Relaxed structures: HfTiNbN3

Films of HfTiNbN3 with (11-20) faces were cut to different thicknesses. Each has the bulk's composition, and bare surfaces. The in-plane lattice was held at the bulk's, and all atoms relaxed.

HfTiNbN3 (P3m1), relaxed in r2SCAN:
{"group": "P3m1", "cell": {"a": 3.114, "c": 7.604}, "sites": [["Hf", "1b", "1/3", "2/3", 0.6699], ["N", "1a", 0, 0, 0.5015], ["N", "1b", "1/3", "2/3", 0.154], ["N", "1c", "2/3", "1/3", 0.8412], ["Nb", "1c", "2/3", "1/3", 0.3247], ["Ti", "1a", 0, 0, 0.0088]]}

The (11-20) surface of HfTiNbN3 (P3m1), 4.6 Å film, relaxed in r2SCAN:
18
Lattice="7.6018 0 0 0 5.3942 0 0 0 16.0926" pbc="T T F"
Hf 2.46 0.881 6.459
N 6.39 0.908 6.549
N 3.812 2.685 6.565
N 1.212 4.481 6.557
Ti 7.593 2.594 6.663
Nb 5.153 4.65 6.734
N 3.67 0.103 8.046
N 1.243 1.75 8.046
Nb 5.055 1.869 8.046
N 6.477 3.523 8.046
Hf 2.524 3.607 8.046
Ti 0.003 5.299 8.046
Ti 7.593 2.594 9.43
Nb 5.153 4.65 9.359
N 6.39 0.908 9.543
N 3.812 2.685 9.528
N 1.212 4.481 9.536
Hf 2.46 0.881 9.633

The (11-20) surface of HfTiNbN3 (P3m1), 4.6 Å film, relaxed in PBEsol:
18
Lattice="7.5537 0 0 0 5.3564 0 0 0 16.0926" pbc="T T F"
Hf 2.463 0.892 6.496
N 3.811 2.702 6.538
N 6.338 0.89 6.562
N 1.199 4.455 6.553
Ti 7.537 2.589 6.684
Nb 5.091 4.551 6.727
N 3.692 0.086 8.046
N 1.236 1.737 8.046
Nb 5.051 1.83 8.046
N 6.404 3.527 8.046
Hf 2.495 3.585 8.046
Ti 0.007 5.283 8.046
Ti 7.537 2.589 9.408
Nb 5.091 4.551 9.365
N 6.338 0.89 9.531
N 1.199 4.455 9.539
Hf 2.463 0.892 9.596
N 3.811 2.702 9.555

The (11-20) surface of HfTiNbN3 (P3m1), 6.2 Å film, relaxed in r2SCAN:
24
Lattice="7.6018 0 0 0 5.3942 0 0 0 17.6389" pbc="T T F"
Hf 2.566 0.832 6.443
N 6.4 0.997 6.441
N 3.783 2.589 6.574
N 1.206 4.507 6.566
Nb 5.212 4.76 6.658
Ti 7.509 2.622 6.751
Hf 2.497 3.552 7.947
Ti 7.566 5.381 7.883
N 3.719 0.016 8.048
N 1.242 1.738 7.993
Nb 5.098 1.802 7.984
N 6.412 3.569 8.055
N 6.412 0.872 9.584
N 3.719 2.713 9.591
N 1.242 4.435 9.646
Hf 2.497 0.855 9.692
Nb 5.098 4.499 9.655
Ti 7.566 2.684 9.755
Ti 7.509 5.319 10.888
Nb 5.212 2.063 10.981
N 1.206 1.81 11.073
N 3.783 5.286 11.065
Hf 2.566 3.529 11.196
N 6.4 3.694 11.198

The (11-20) surface of HfTiNbN3 (P3m1), 6.2 Å film, relaxed in PBEsol:
24
Lattice="7.5537 0 0 0 5.3564 0 0 0 17.6389" pbc="T T F"
Hf 2.512 0.885 6.487
N 6.325 0.921 6.542
N 3.816 2.654 6.547
N 1.195 4.481 6.554
Ti 7.482 2.589 6.749
Nb 5.109 4.57 6.737
Ti 7.541 5.328 7.925
N 3.7 0.064 8.018
N 1.232 1.737 7.999
Nb 5.065 1.805 8.036
N 6.407 3.538 8.048
Hf 2.49 3.567 7.966
N 6.407 0.86 9.591
N 3.7 2.743 9.621
N 1.232 4.415 9.64
Nb 5.065 4.483 9.602
Hf 2.49 0.889 9.673
Ti 7.541 2.649 9.713
Nb 5.109 1.892 10.901
Ti 7.482 5.267 10.89
N 1.195 1.803 11.085
N 6.325 3.599 11.097
N 3.816 5.332 11.092
Hf 2.512 3.563 11.152

The (11-20) surface of HfTiNbN3 (P3m1), 7.7 Å film, relaxed in r2SCAN:
30
Lattice="7.6018 0 0 0 5.3942 0 0 0 19.1851" pbc="T T F"
Hf 2.557 0.805 6.454
N 6.452 1.01 6.45
N 3.789 2.627 6.596
N 1.193 4.503 6.576
Nb 5.241 4.79 6.66
Ti 7.541 2.648 6.756
Nb 5.073 1.749 7.879
Hf 2.514 3.563 7.922
Ti 7.579 5.365 7.924
N 1.243 1.759 7.984
N 6.37 3.546 8.052
N 3.705 5.39 8.053
Hf 2.436 0.881 9.593
N 6.408 0.964 9.593
Ti 7.524 2.641 9.593
N 3.811 2.694 9.593
N 1.202 4.448 9.593
Nb 5.134 4.569 9.593
N 6.37 3.546 11.133
N 3.705 5.39 11.132
N 1.243 1.759 11.201
Nb 5.073 1.749 11.306
Hf 2.514 3.563 11.263
Ti 7.579 5.365 11.261
Ti 7.541 2.648 12.429
Nb 5.241 4.79 12.525
N 3.789 2.627 12.589
N 1.193 4.503 12.609
Hf 2.557 0.805 12.731
N 6.452 1.01 12.735

The (11-20) surface of HfTiNbN3 (P3m1), 7.7 Å film, relaxed in PBEsol:
30
Lattice="7.5537 0 0 0 5.3564 0 0 0 19.1851" pbc="T T F"
Hf 2.497 0.842 6.502
N 6.384 0.943 6.468
N 3.789 2.641 6.572
N 1.181 4.477 6.574
Nb 5.178 4.662 6.702
Ti 7.489 2.604 6.755
Nb 5.064 1.77 7.899
Hf 2.494 3.56 7.932
N 3.723 0.017 8.042
N 1.223 1.749 8.008
Ti 7.533 5.32 7.953
N 6.346 3.539 8.065
Hf 2.455 0.884 9.593
N 6.342 0.939 9.593
Ti 7.494 2.637 9.593
N 3.805 2.699 9.593
N 1.199 4.419 9.593
Nb 5.093 4.517 9.593
N 3.723 0.017 11.143
N 6.346 3.539 11.12
N 1.223 1.749 11.178
Ti 7.533 5.32 11.232
Nb 5.064 1.77 11.286
Hf 2.494 3.56 11.253
Ti 7.489 2.604 12.43
Nb 5.178 4.662 12.483
N 3.789 2.641 12.613
N 1.181 4.477 12.611
Hf 2.497 0.842 12.683
N 6.384 0.943 12.717

The (11-20) surface of HfTiNbN3 (P3m1), 9.3 Å film, relaxed in r2SCAN:
36
Lattice="7.6018 0 0 0 5.3942 0 0 0 20.7314" pbc="T T F"
Hf 2.487 0.854 6.446
N 6.44 0.951 6.488
N 3.825 2.655 6.58
N 1.197 4.511 6.564
Ti 7.567 2.587 6.715
Nb 5.199 4.707 6.72
Nb 5.077 1.744 7.892
Hf 2.528 3.588 7.896
N 3.679 0.037 7.998
N 1.25 1.769 8.013
N 6.42 3.53 7.999
Ti 7.597 5.345 7.968
Nb 5.139 4.558 9.514
Hf 2.478 0.913 9.572
N 6.398 0.943 9.626
N 3.805 2.7 9.598
Ti 7.514 2.68 9.575
N 1.216 4.478 9.59
N 3.805 0.002 11.134
N 1.216 1.781 11.141
N 6.398 3.641 11.105
Nb 5.139 1.861 11.217
Hf 2.478 3.61 11.16
Ti 7.514 5.377 11.157
N 6.42 0.833 12.732
N 3.679 2.734 12.733
N 1.25 4.466 12.719
Hf 2.528 0.89 12.835
Ti 7.597 2.647 12.763
Nb 5.077 4.441 12.839
Nb 5.199 2.01 14.012
Ti 7.567 5.284 14.016
N 1.197 1.814 14.167
N 6.44 3.648 14.243
N 3.825 5.352 14.151
Hf 2.487 3.551 14.286

The (11-20) surface of HfTiNbN3 (P3m1), 9.3 Å film, relaxed in PBEsol:
36
Lattice="7.5537 0 0 0 5.3564 0 0 0 20.7314" pbc="T T F"
Hf 2.457 0.871 6.507
N 6.374 0.915 6.519
N 3.817 2.66 6.563
N 1.181 4.469 6.569
Ti 7.51 2.585 6.739
Nb 5.152 4.6 6.753
Nb 5.057 1.762 7.931
Hf 2.505 3.575 7.935
N 3.696 0.047 7.992
N 1.224 1.757 8.024
N 6.381 3.525 8.029
Ti 7.547 5.317 8.002
Nb 5.096 4.508 9.54
Hf 2.476 0.903 9.572
N 6.354 0.922 9.633
N 3.798 2.684 9.602
Ti 7.491 2.66 9.577
N 1.199 4.447 9.6
N 3.798 0.006 11.13
N 1.199 1.769 11.131
N 6.354 3.6 11.098
Nb 5.096 1.83 11.191
Hf 2.476 3.581 11.159
Ti 7.491 5.338 11.154
N 6.381 0.847 12.703
Ti 7.547 2.639 12.729
N 3.696 2.725 12.74
N 1.224 4.436 12.708
Hf 2.505 0.896 12.796
Nb 5.057 4.441 12.8
Nb 5.152 1.922 13.979
Ti 7.51 5.264 13.993
N 1.181 1.791 14.162
Hf 2.457 3.549 14.225
N 6.374 3.593 14.213
N 3.817 5.338 14.168
